Relaxed structures: Sc2N

Biaxial strain was applied to Sc2N in the (11-20) plane. Positive strain is tensile. The atoms and the rest of the lattice relaxed, so that the only stress is the imposed one.

Sc2N (P63mc), relaxed in LDA (Quantum ESPRESSO):
{"group": "P6_3mc", "cell": {"a": 3.16, "c": 10.526}, "sites": [["N", "2b", "1/3", "2/3", 0.6116], ["Sc", "2a", 0, 0, 0.4998], ["Sc", "2b", "1/3", "2/3", 0.2278]]}

Sc2N (P63mc), relaxed in r2SCAN+D3(BJ)-ATM (our DFT code):
{"group": "P6_3mc", "cell": {"a": 3.214, "c": 10.645}, "sites": [["N", "2b", "1/3", "2/3", 0.6106], ["Sc", "2a", 0, 0, 0.4998], ["Sc", "2b", "1/3", "2/3", 0.2288]]}

Sc2N (P63mc), relaxed in OFR2 (VASP):
{"group": "P6_3mc", "cell": {"a": 3.212, "c": 10.638}, "sites": [["N", "2b", "1/3", "2/3", 0.6109], ["Sc", "2a", 0, 0, 0.4996], ["Sc", "2b", "1/3", "2/3", 0.2287]]}

Sc2N (P63mc), relaxed in HSE06 (our DFT code):
{"group": "P6_3mc", "cell": {"a": 3.222, "c": 10.648}, "sites": [["N", "2b", "1/3", "2/3", 0.6096], ["Sc", "2a", 0, 0, 0.0006], ["Sc", "2b", "1/3", "2/3", 0.229]]}

Sc2N (P63mc), +1.2% biaxial strain in the (11-20) plane, relaxed in r2SCAN (our DFT code):
{"group": "Cmc2_1", "cell": {"a": 3.208, "b": 5.654, "c": 10.826}, "sites": [["N", "4a", 0, 0.3388, 0.8893], ["Sc", "4a", 0, 0.0053, 0.9987], ["Sc", "4a", 0, 0.3274, 0.2728]]}

Sc2N (P63mc), +1.2% biaxial strain in the (11-20) plane, relaxed in r2SCAN+D3(BJ)-ATM (our DFT code):
{"group": "Cmc2_1", "cell": {"a": 3.197, "b": 5.634, "c": 10.773}, "sites": [["N", "4a", 0, 0.3386, 0.8893], ["Sc", "4a", 0, 0.0052, 0.9993], ["Sc", "4a", 0, 0.3276, 0.2722]]}

Sc2N (P63mc), +1.2% biaxial strain in the (11-20) plane, relaxed in HSE06 (our DFT code):
{"group": "Cmc2_1", "cell": {"a": 3.204, "b": 5.647, "c": 10.776}, "sites": [["N", "4a", 0, 0.3391, 0.8902], ["Sc", "4a", 0, 0.0054, 0.9986], ["Sc", "4a", 0, 0.3268, 0.272]]}

Sc2N (P63mc), +2.4% biaxial strain in the (11-20) plane, relaxed in r2SCAN (our DFT code):
{"group": "Cmc2_1", "cell": {"a": 3.194, "b": 5.721, "c": 10.954}, "sites": [["N", "4a", 0, 0.3436, 0.8891], ["Sc", "4a", 0, 0.0097, 0.9978], ["Sc", "4a", 0, 0.3217, 0.2739]]}

Sc2N (P63mc), +2.4% biaxial strain in the (11-20) plane, relaxed in PBEsol (our DFT code):
{"group": "Cmc2_1", "cell": {"a": 3.164, "b": 5.665, "c": 10.886}, "sites": [["N", "4a", 0, 0.3411, 0.8883], ["Sc", "4a", 0, 0.0077, 0.9978], ["Sc", "4a", 0, 0.325, 0.2747]]}

Sc2N (P63mc), +2.4% biaxial strain in the (11-20) plane, relaxed in r2SCAN+D3(BJ)-ATM (our DFT code):
{"group": "Cmc2_1", "cell": {"a": 3.183, "b": 5.701, "c": 10.9}, "sites": [["N", "4a", 0, 0.3432, 0.8891], ["Sc", "4a", 0, 0.0094, 0.9984], ["Sc", "4a", 0, 0.3224, 0.2733]]}

Sc2N (P63mc), +2.4% biaxial strain in the (11-20) plane, relaxed in OFR2 (VASP):
{"group": "Cmc2_1", "cell": {"a": 3.181, "b": 5.697, "c": 10.893}, "sites": [["N", "4a", 0, 0.3421, 0.8888], ["Sc", "4a", 0, 0.0084, 0.9985], ["Sc", "4a", 0, 0.3235, 0.2735]]}

Sc2N (P63mc), +2.4% biaxial strain in the (11-20) plane, relaxed in HSE06 (our DFT code):
{"group": "Cmc2_1", "cell": {"a": 3.189, "b": 5.714, "c": 10.904}, "sites": [["N", "4a", 0, 0.3442, 0.89], ["Sc", "4a", 0, 0.0098, 0.9977], ["Sc", "4a", 0, 0.3206, 0.2731]]}

Sc2N (P63mc), +2.4% biaxial strain in the (11-20) plane, relaxed in LDA (SIESTA):
{"group": "Cmc2_1", "cell": {"a": 3.133, "b": 5.611, "c": 10.793}, "sites": [["N", "4a", 0, 0.3408, 0.8882], ["Sc", "4a", 0, 0.0078, 0.9984], ["Sc", "4a", 0, 0.3256, 0.2742]]}

Sc2N (P63mc), +3.6% biaxial strain in the (11-20) plane, relaxed in r2SCAN (our DFT code):
{"group": "Cmc2_1", "cell": {"a": 3.182, "b": 5.788, "c": 11.082}, "sites": [["N", "4a", 0, 0.3477, 0.889], ["Sc", "4a", 0, 0.0131, 0.9968], ["Sc", "4a", 0, 0.3167, 0.275]]}

Sc2N (P63mc), +3.6% biaxial strain in the (11-20) plane, relaxed in PBEsol (our DFT code):
{"group": "Cmc2_1", "cell": {"a": 3.153, "b": 5.731, "c": 11.013}, "sites": [["N", "4a", 0, 0.3443, 0.8882], ["Sc", "4a", 0, 0.0105, 0.9967], ["Sc", "4a", 0, 0.3211, 0.2759]]}

Sc2N (P63mc), +3.6% biaxial strain in the (11-20) plane, relaxed in LDA (Quantum ESPRESSO):
{"group": "Cmc2_1", "cell": {"a": 3.117, "b": 5.671, "c": 10.904}, "sites": [["N", "4a", 0, 0.3435, 0.8881], ["Sc", "4a", 0, 0.0103, 0.9969], ["Sc", "4a", 0, 0.3225, 0.2758]]}

Sc2N (P63mc), +3.6% biaxial strain in the (11-20) plane, relaxed in r2SCAN+D3(BJ)-ATM (our DFT code):
{"group": "Cmc2_1", "cell": {"a": 3.171, "b": 5.768, "c": 11.028}, "sites": [["N", "4a", 0, 0.3471, 0.889], ["Sc", "4a", 0, 0.0128, 0.9975], ["Sc", "4a", 0, 0.3174, 0.2744]]}

Sc2N (P63mc), +3.6% biaxial strain in the (11-20) plane, relaxed in OFR2 (VASP):
{"group": "Cmc2_1", "cell": {"a": 3.169, "b": 5.764, "c": 11.021}, "sites": [["N", "4a", 0, 0.3462, 0.8887], ["Sc", "4a", 0, 0.0119, 0.9976], ["Sc", "4a", 0, 0.3185, 0.2746]]}

Sc2N (P63mc), +3.6% biaxial strain in the (11-20) plane, relaxed in HSE06 (our DFT code):
{"group": "Cmc2_1", "cell": {"a": 3.176, "b": 5.781, "c": 11.032}, "sites": [["N", "4a", 0, 0.3485, 0.8898], ["Sc", "4a", 0, 0.0133, 0.9969], ["Sc", "4a", 0, 0.315, 0.2742]]}

Sc2N (P63mc), +3.6% biaxial strain in the (11-20) plane, other dimensions held, relaxed in r2SCAN (our DFT code):
{"group": "Cmc2_1", "cell": {"a": 3.226, "b": 5.788, "c": 11.082}, "sites": [["N", "4a", 0, 0.3438, 0.8891], ["Sc", "4a", 0, 0.0094, 0.9963], ["Sc", "4a", 0, 0.321, 0.2754]]}

Sc2N (P63mc), +3.6% biaxial strain in the (11-20) plane, other dimensions held, relaxed in PBEsol (our DFT code):
{"group": "Cmc2_1", "cell": {"a": 3.194, "b": 5.731, "c": 11.013}, "sites": [["N", "4a", 0, 0.3415, 0.8883], ["Sc", "4a", 0, 0.0077, 0.9962], ["Sc", "4a", 0, 0.3241, 0.2763]]}

Sc2N (P63mc), +3.6% biaxial strain in the (11-20) plane, other dimensions held, relaxed in r2SCAN+D3(BJ)-ATM (our DFT code):
{"group": "Cmc2_1", "cell": {"a": 3.214, "b": 5.768, "c": 11.028}, "sites": [["N", "4a", 0, 0.3434, 0.8891], ["Sc", "4a", 0, 0.0092, 0.9969], ["Sc", "4a", 0, 0.3215, 0.2747]]}

Sc2N (P63mc), +3.6% biaxial strain in the (11-20) plane, other dimensions held, relaxed in OFR2 (VASP):
{"group": "Cmc2_1", "cell": {"a": 3.212, "b": 5.764, "c": 11.021}, "sites": [["N", "4a", 0, 0.3431, 0.8888], ["Sc", "4a", 0, 0.0089, 0.997], ["Sc", "4a", 0, 0.3219, 0.2749]]}

Sc2N (P63mc), +3.6% biaxial strain in the (11-20) plane, other dimensions held, relaxed in HSE06 (our DFT code):
{"group": "Cmc2_1", "cell": {"a": 3.222, "b": 5.781, "c": 11.032}, "sites": [["N", "4a", 0, 0.3443, 0.89], ["Sc", "4a", 0, 0.0095, 0.9962], ["Sc", "4a", 0, 0.3198, 0.2745]]}

Sc2N (P63mc), +3.6% biaxial strain in the (11-20) plane, other dimensions held, relaxed in LDA (SIESTA):
{"group": "Cmc2_1", "cell": {"a": 3.164, "b": 5.677, "c": 10.92}, "sites": [["N", "4a", 0, 0.3411, 0.8882], ["Sc", "4a", 0, 0.0077, 0.9968], ["Sc", "4a", 0, 0.3249, 0.2759]]}
